Relaxed structures: La5Pb3

In La5Pb3, every Pb atom was replaced by Sn or Bi. Each began in the structure of La5Pb3, and the atoms and the lattice relaxed within its symmetry.

La5Pb3 (P63/mcm), relaxed in revPBE (SIESTA):
{"group": "P6_3/mcm", "cell": {"a": 9.728, "c": 7.167}, "sites": [["La", "4d", "1/3", "2/3", 0], ["La", "6g", 0, 0.243, 0.25], ["Pb", "6g", 0, 0.3918, 0.75]]}

La5Sn3 (P63/mcm), relaxed in revPBE (SIESTA):
{"group": "P6_3/mcm", "cell": {"a": 9.624, "c": 7.093}, "sites": [["La", "4d", "1/3", "2/3", 0], ["La", "6g", 0, 0.2457, 0.25], ["Sn", "6g", 0, 0.3917, 0.75]]}

La5Bi3 (P63/mcm), relaxed in r2SCAN (VASP):
{"group": "P6_3/mcm", "cell": {"a": 9.728, "c": 6.745}, "sites": [["Bi", "6g", 0, 0.3837, 0.75], ["La", "4d", "1/3", "2/3", 0], ["La", "6g", 0, 0.2525, 0.25]]}

La5Bi3 (P63/mcm), relaxed in revPBE (SIESTA):
{"group": "P6_3/mcm", "cell": {"a": 9.825, "c": 6.851}, "sites": [["Bi", "6g", 0, 0.3855, 0.75], ["La", "4d", "1/3", "2/3", 0], ["La", "6g", 0, 0.2507, 0.25]]}

La5Sn3 (P63/mcm), held on the lattice of La5Pb3, relaxed in r2SCAN (VASP):
{"group": "P6_3/mcm", "cell": {"a": 9.587, "c": 7.133}, "sites": [["La", "4d", "1/3", "2/3", 0], ["La", "6g", 0, 0.245, 0.25], ["Sn", "6g", 0, 0.3916, 0.75]]}

La5Sn3 (P63/mcm), held on the lattice of La5Pb3, relaxed in PBE (VASP):
{"group": "P6_3/mcm", "cell": {"a": 9.626, "c": 7.08}, "sites": [["La", "4d", "1/3", "2/3", 0], ["La", "6g", 0, 0.2472, 0.25], ["Sn", "6g", 0, 0.3909, 0.75]]}

La5Sn3 (P63/mcm), held on the lattice of La5Pb3, relaxed in revPBE (SIESTA):
{"group": "P6_3/mcm", "cell": {"a": 9.727, "c": 7.167}, "sites": [["La", "4d", "1/3", "2/3", 0], ["La", "6g", 0, 0.2475, 0.25], ["Sn", "6g", 0, 0.3903, 0.75]]}
